Relaxed structures: Hf3NiGe2

Films of Hf3NiGe2 were cut with (001) or (100) faces. Each has the bulk's composition, and bare surfaces. Indices refer to the conventional cell of the ordered crystal (Pnma). The in-plane lattice was held at the bulk's, and all atoms relaxed.

Hf3NiGe2 (Pnma), relaxed in PBEsol:
{"group": "Pnma", "cell": {"a": 10.586, "b": 3.851, "c": 10.186}, "sites": [["Ge", "4c", 0.0204, 0.75, 0.3142], ["Ge", "4c", 0.1921, 0.75, 0.0146], ["Hf", "4c", 0.0426, 0.25, 0.1206], ["Hf", "4c", 0.1227, 0.75, 0.5684], ["Hf", "4c", 0.2074, 0.25, 0.8107], ["Ni", "4c", 0.1388, 0.25, 0.3615]]}

Hf3NiGe2 (Pnma), relaxed in r2SCAN+rVV10:
{"group": "Pnma", "cell": {"a": 10.605, "b": 3.85, "c": 10.266}, "sites": [["Ge", "4c", 0.0203, 0.75, 0.3147], ["Ge", "4c", 0.1919, 0.75, 0.0124], ["Hf", "4c", 0.0437, 0.25, 0.1212], ["Hf", "4c", 0.1223, 0.75, 0.5672], ["Hf", "4c", 0.2074, 0.25, 0.8097], ["Ni", "4c", 0.1389, 0.25, 0.3607]]}

The (001) surface of Hf3NiGe2 (Pnma), 10.2 Å film, relaxed in r2SCAN:
24
Lattice="10.6303 0 0 0 3.8621 0 0 0 21.9478" pbc="T T F"
Ge 5.64 2.897 6.459
Hf 8.512 2.897 6.703
Ni 6.805 0.966 7.025
Hf 0.312 0.966 7.315
Hf 4.131 0.966 7.682
Ge 2.017 2.897 8.148
Ge 8.536 0.966 8.682
Hf 6.61 2.897 9.161
Ni 3.813 2.897 9.702
Hf 10.188 2.897 9.684
Hf 2.17 0.966 10.304
Ge 5.046 0.966 10.297
Hf 7.485 0.966 11.644
Ge 10.362 0.966 11.651
Ni 9.128 2.897 12.245
Hf 4.873 2.897 12.264
Hf 1.295 2.897 12.787
Ge 3.221 0.966 13.266
Ge 7.333 2.897 13.8
Hf 9.447 0.966 14.266
Hf 5.627 0.966 14.633
Ni 1.49 0.966 14.923
Hf 3.196 2.897 15.245
Ge 0.325 2.897 15.489

The (001) surface of Hf3NiGe2 (Pnma), 10.2 Å film, relaxed in PBEsol:
24
Lattice="10.5856 0 0 0 3.8505 0 0 0 21.9478" pbc="T T F"
Ge 5.61 2.888 6.51
Hf 8.478 2.888 6.777
Ni 6.784 0.963 7.071
Hf 0.292 0.963 7.351
Hf 4.109 0.963 7.714
Ge 2.01 2.888 8.153
Ge 8.5 0.963 8.746
Hf 6.588 2.888 9.198
Ni 3.797 2.888 9.712
Hf 10.163 2.888 9.685
Hf 2.16 0.963 10.302
Ge 5.023 0.963 10.314
Hf 7.453 0.963 11.646
Ge 10.316 0.963 11.634
Ni 9.09 2.888 12.236
Hf 4.87 2.888 12.263
Hf 1.295 2.888 12.75
Ge 3.207 0.963 13.202
Ge 7.303 2.888 13.795
Hf 9.402 0.963 14.234
Hf 5.585 0.963 14.597
Ni 1.491 0.963 14.876
Hf 3.185 2.888 15.17
Ge 0.317 2.888 15.438

The (001) surface of Hf3NiGe2 (Pnma), 10.2 Å film, relaxed in r2SCAN+rVV10:
24
Lattice="10.6053 0 0 0 3.8497 0 0 0 21.9478" pbc="T T F"
Ge 5.624 2.887 6.465
Hf 8.494 2.887 6.711
Ni 6.789 0.962 7.037
Hf 0.312 0.962 7.323
Hf 4.115 0.962 7.687
Ge 2.01 2.887 8.162
Ge 8.516 0.962 8.694
Hf 6.593 2.887 9.163
Ni 3.809 2.887 9.699
Hf 10.165 2.887 9.689
Hf 2.169 0.962 10.315
Ge 5.035 0.962 10.299
Hf 7.472 0.962 11.633
Ge 10.338 0.962 11.649
Ni 9.112 2.887 12.249
Hf 4.862 2.887 12.259
Hf 1.29 2.887 12.785
Ge 3.214 0.962 13.254
Ge 7.312 2.887 13.786
Hf 9.418 0.962 14.261
Hf 5.615 0.962 14.625
Ni 1.486 0.962 14.91
Hf 3.191 2.887 15.237
Ge 0.321 2.887 15.482

The (100) surface of Hf3NiGe2 (Pnma), 10.6 Å film, relaxed in r2SCAN:
24
Lattice="3.8621 0 0 0 10.3142 0 0 0 23.1528" pbc="T T F"
Ge 0.966 8.569 6.343
Hf 2.897 6.837 7.127
Ni 2.897 9.404 7.421
Hf 0.966 0.778 7.723
Ge 0.966 5.337 8.293
Hf 2.897 3.166 8.539
Hf 0.966 8.337 9.263
Ge 2.897 0.093 9.598
Ni 0.966 3.678 10.034
Hf 2.897 5.828 10.314
Hf 0.966 1.258 11.098
Ge 2.897 3.221 11.388
Ge 0.966 7.093 11.765
Hf 2.897 9.056 12.055
Hf 0.966 4.487 12.839
Ni 2.897 6.636 13.119
Ge 0.966 10.221 13.555
Hf 2.897 1.977 13.889
Hf 0.966 7.148 14.614
Ge 2.897 4.977 14.86
Hf 2.897 9.536 15.43
Ni 0.966 0.91 15.732
Hf 0.966 3.478 16.025
Ge 2.897 1.745 16.81

The (100) surface of Hf3NiGe2 (Pnma), 10.6 Å film, relaxed in PBEsol:
24
Lattice="3.8505 0 0 0 10.1866 0 0 0 23.1528" pbc="T T F"
Ge 0.963 8.479 6.354
Hf 2.888 6.763 7.152
Ni 2.888 9.324 7.422
Hf 0.963 0.807 7.749
Ge 0.963 5.288 8.316
Hf 2.888 3.133 8.561
Hf 0.963 8.254 9.266
Ge 2.888 0.126 9.599
Ni 0.963 3.64 10.054
Hf 2.888 5.763 10.318
Hf 0.963 1.233 11.118
Ge 2.888 3.169 11.399
Ge 0.963 7.017 11.754
Hf 2.888 8.954 12.035
Hf 0.963 4.424 12.835
Ni 2.888 6.546 13.099
Ge 0.963 10.061 13.553
Hf 2.888 1.933 13.887
Hf 0.963 7.054 14.592
Ge 2.888 4.898 14.837
Hf 2.888 9.38 15.404
Ni 0.963 0.863 15.73
Hf 0.963 3.424 16
Ge 2.888 1.708 16.799

The (100) surface of Hf3NiGe2 (Pnma), 10.6 Å film, relaxed in r2SCAN+rVV10:
24
Lattice="3.8497 0 0 0 10.2672 0 0 0 23.1528" pbc="T T F"
Ge 0.962 8.533 6.346
Hf 2.887 6.8 7.129
Ni 2.887 9.363 7.427
Hf 0.962 0.784 7.726
Ge 0.962 5.315 8.302
Hf 2.887 3.15 8.545
Hf 0.962 8.301 9.266
Ge 2.887 0.101 9.598
Ni 0.962 3.664 10.043
Hf 2.887 5.802 10.316
Hf 0.962 1.249 11.105
Ge 2.887 3.203 11.39
Ge 0.962 7.064 11.762
Hf 2.887 9.018 12.048
Hf 0.962 4.465 12.837
Ni 2.887 6.603 13.11
Ge 0.962 10.166 13.555
Hf 2.887 1.967 13.887
Hf 0.962 7.117 14.608
Ge 2.887 4.953 14.851
Hf 2.887 9.483 15.427
Ni 0.962 0.904 15.726
Hf 0.962 3.468 16.024
Ge 2.887 1.734 16.807
